Crystal record: Hf9Re3FeSb (P63/mmc)

The starting structure is that of Hf9Re4As (P63/mmc), with the Re on one of its sites replaced by Fe, and As replaced by Sb.

Method
VASP relaxed the atoms and the lattice in PBE, with PBE PAW potentials (Fe_pv, Sb, Hf_pv, Re), a 520 eV cutoff, Gaussian smearing of 0.1 eV and 4×4×3 k-points along the computed cell's own vectors. The spins are collinear and spin–orbit coupling is left out, so no moment has an orbital part. An atom's moment is the part within a sphere round it, so the atoms' moments needn't add up to the cell's. In a test, such moments on V to Ni lay typically 0.2 to 0.4 μB from measured ordered moments. In a test, a search of spin orders like the one below ended with antiparallel spins for three in four known antiferromagnets, and with parallel ones for seven in eight ferromagnets.

Computing times, on virtual CPUs of a shared server
Method | k-points | Work | Runs | Total CPU time
PBE (VASP) | 4×4×3 | 1 cell of 28 atoms, relaxed | 4 | 6.9 h
A total includes any relaxation, mostly from another method's geometry, and further runs for band edges, spin states, other properties or references, whose cells and meshes can differ.

The PBE formation energy is against the pure elements, each relaxed by the same method, and has no fitted corrections. In a test on known compounds, such values lay typically 0.05 eV per atom from measured enthalpies, and over 0.18 in one case of ten. It doesn't show whether the crystal is stable against other compounds.

Structure
The crystal is hexagonal, P63/mmc (No. 194), with a = 8.696 Å, c = 8.622 Å. These and the sites are of the conventional cell, and the computed one has 28 atoms.

Element | Site | Position | Spin moment in PBE (μB)
Fe | 2a | 0, 0, 0 | 1.01
Sb | 2c | 1/3, 2/3, 1/4 | 0.00
Hf | 12k | 0.1845, 0.3690, 0.0493 | −0.04
Hf | 6h | 0.5452, 0.0903, 1/4 | −0.04
Re | 6h | 0.2151, 0.1076, 1/4 | 0.07

Results
Net spin moment of the 28-atom cell: PBE gives 1.50 μB
Formation energy: PBE gives −0.272 eV/atom
Volume: PBE gives 20.17 Å³ per atom

In PBE the state given has parallel spins, and no gap or one of under 0.1 eV. Its spins started with sizes of 3 μB on Fe. The crystal was first relaxed from a start with parallel spins, and one other pattern of signs was then tried at that geometry. The first state is the one given. The other had antiparallel spins that cancel, and lay within 1 meV per atom of Fe of it, above or below. So small a difference leaves the true order open. The relaxation kept the symmetry of the atoms and their starting spins. Any distortions of under 0.02 Å were then averaged out.